Relaxed structures: CdZnSe2

Films of CdZnSe2 with (11-20) faces were cut to different thicknesses. Each has the bulk's composition, and bare surfaces. Indices refer to the conventional cell of the ordered crystal (R3m). On the cubic axes of the simpler crystal in which Zn and Cd aren't told apart, (11-20) is of the type {110}. The in-plane lattice was held at the bulk's, and all atoms relaxed.

The (11-20) surface of CdZnSe2 (R3m), 4.2 Å film, relaxed in PBE (GPAW):
8
Lattice="7.3361 0.002 0 -2.4089 6.8681 0 0 0 15.106" pbc="T T F"
Se -0.908 5.948 6.199
Se 3.77 2.39 6.432
Zn 3.466 0.093 7.198
Cd 5.963 3.593 7.237
Cd 7.167 0.159 7.869
Zn 2.262 3.527 7.908
Se 2.565 5.824 8.674
Se 0.297 2.514 8.907

The (11-20) surface of CdZnSe2 (R3m), 6.3 Å film, relaxed in PBE (GPAW):
12
Lattice="7.3361 0.002 0 -2.4089 6.8681 0 0 0 17.212" pbc="T T F"
Se -1.058 6.085 6.26
Se 3.606 2.484 6.453
Cd 5.94 3.578 6.839
Zn 3.461 0.124 7.006
Se 0.251 2.53 8.606
Zn 2.641 3.279 8.606
Se 2.543 5.855 8.606
Cd -2.207 6.731 8.606
Zn 3.461 0.124 10.206
Cd 5.94 3.578 10.373
Se 3.606 2.484 10.759
Se -1.058 6.085 10.952

The (11-20) surface of CdZnSe2 (R3m), 8.4 Å film, relaxed in PBE (GPAW):
16
Lattice="7.3361 0.002 0 -2.4089 6.8681 0 0 0 19.3181" pbc="T T F"
Se -1.023 6.061 6.155
Se 3.606 2.491 6.487
Cd 5.911 3.625 6.978
Zn 3.408 0.14 7.088
Cd -2.321 6.799 8.337
Zn 2.56 3.347 8.533
Se 0.2 2.558 8.724
Se 2.494 5.893 8.661
Se -1.004 5.993 10.594
Se 3.699 2.459 10.658
Zn 1.356 6.781 10.785
Cd -1.117 3.365 10.981
Zn 2.204 3.574 12.23
Cd 7.115 0.191 12.34
Se 2.402 5.925 12.831
Se 0.181 2.627 13.163
